Relaxed structures: Fe2Ni3

Films of Fe2Ni3 with (100) faces were cut to different thicknesses. Each has the bulk's composition, and bare surfaces. Indices refer to the conventional cell of the ordered crystal (C2/m). On the cubic axes of the simpler crystal in which Fe and Ni aren't told apart, (100) is of the type {211}. The in-plane lattice was held at the bulk's, and all atoms relaxed.

Fe2Ni3 (C2/m), spin-polarized, relaxed in PBE (VASP):
{"group": "C2/m", "cell": {"a": 8.311, "b": 2.513, "c": 6.195, "beta": 119.7}, "sites": [["Fe", "4i", 0.0985, 0.5, 0.8954], ["Ni", "2c", 0, 0, 0.5], ["Ni", "4i", 0.2007, 0, 0.299]]}

The (100) surface of Fe2Ni3 (C2/m), 3.6 Å film, spin-polarized, relaxed in PBE (VASP):
5
Lattice="6.1947 0 0 0 2.5135 0 0 0 15.898" pbc="T T F"
Ni 2.973 1.257 6.679
Fe 0.938 0 7.19
Ni 5.156 1.257 7.949
Fe 3.179 0 8.708
Ni 1.144 1.257 9.219

The (100) surface of Fe2Ni3 (C2/m), 7.2 Å film, spin-polarized, relaxed in PBE (VASP):
10
Lattice="6.1947 0 0 0 2.5135 0 0 0 19.5078" pbc="T T F"
Ni 2.977 1.257 6.625
Fe 0.97 0 7.268
Ni 5.163 1.257 7.924
Fe 3.129 0 8.664
Ni 1.038 1.257 9.412
Ni 5.138 0 10.095
Fe 3.046 1.257 10.844
Ni 1.012 0 11.584
Fe 5.206 1.257 12.24
Ni 3.198 0 12.883

The (100) surface of Fe2Ni3 (C2/m), 10.8 Å film, spin-polarized, relaxed in PBE (VASP):
15
Lattice="6.1947 0 0 0 2.5135 0 0 0 23.1175" pbc="T T F"
Ni 2.974 1.257 6.628
Fe 0.966 0 7.25
Ni 5.161 1.257 7.928
Fe 3.124 0 8.672
Ni 1.039 1.257 9.393
Ni 5.142 0 10.093
Fe 3.059 1.257 10.862
Ni 1.02 0 11.559
Fe 5.176 1.257 12.255
Ni 3.092 0 13.025
Ni 1.001 1.257 13.725
Fe 5.11 0 14.446
Ni 3.073 1.257 15.189
Fe 1.074 0 15.868
Ni 5.26 1.257 16.489
